Relaxed structures: IrCo6

Films of IrCo6 with (10-11) faces were cut to different thicknesses. Each has the bulk's composition, and bare surfaces. Indices refer to the conventional cell of the ordered crystal (R-3). On the cubic axes of the simpler crystal in which Co and Ir aren't told apart, (10-11) is of the type {531}. The in-plane lattice was held at the bulk's, and all atoms relaxed.

The (10-11) surface of IrCo6 (R-3), 4.2 Å film, spin-polarized, relaxed in PBEsol (VASP):
7
Lattice="4.3175 0 0 -0.7217 4.2567 0 0 0 16.5616" pbc="T T F"
Co 1.37 0.901 6.646
Co 0.019 2.923 7.146
Co 3.618 0.631 7.674
Ir 2.159 2.556 8.281
Co 1.421 0.223 8.888
Co -0.019 2.188 9.415
Co 2.947 4.21 9.915

The (10-11) surface of IrCo6 (R-3), 8.3 Å film, spin-polarized, relaxed in PBEsol (VASP):
14
Lattice="4.3175 0 0 -0.7217 4.2567 0 0 0 20.7318" pbc="T T F"
Co 1.386 0.828 6.653
Co 0.011 2.88 7.142
Co 3.63 0.618 7.72
Ir 2.165 2.577 8.177
Co 1.422 0.238 8.92
Co 0.003 2.182 9.485
Co 2.88 4.15 10.089
Co 2.159 1.815 10.642
Co 0.718 3.784 11.246
Co 0.021 1.471 11.812
Ir 2.874 3.389 12.555
Co 2.131 1.091 13.012
Co 0.71 3.085 13.589
Co 0.057 0.88 14.078

The (10-11) surface of IrCo6 (R-3), 12.5 Å film, spin-polarized, relaxed in PBEsol (VASP):
21
Lattice="4.3175 0 0 -0.7217 4.2567 0 0 0 24.9019" pbc="T T F"
Co 1.385 0.831 6.652
Co 0.016 2.879 7.147
Co 3.627 0.616 7.708
Ir 2.167 2.573 8.179
Co 1.419 0.231 8.919
Co 0.005 2.185 9.509
Co 2.879 4.17 10.054
Co 2.149 1.811 10.636
Co 0.72 3.787 11.247
Co 0.033 1.466 11.849
Ir 2.88 3.41 12.451
Co 2.132 1.097 13.053
Co 0.723 3.033 13.655
Co 0.016 0.752 14.266
Co 2.882 2.65 14.847
Co 2.16 0.378 15.393
Co 0.746 2.332 15.983
Ir 3.593 4.247 16.723
Co 2.855 1.946 17.194
Co 1.427 3.94 17.755
Co 0.78 1.732 18.25
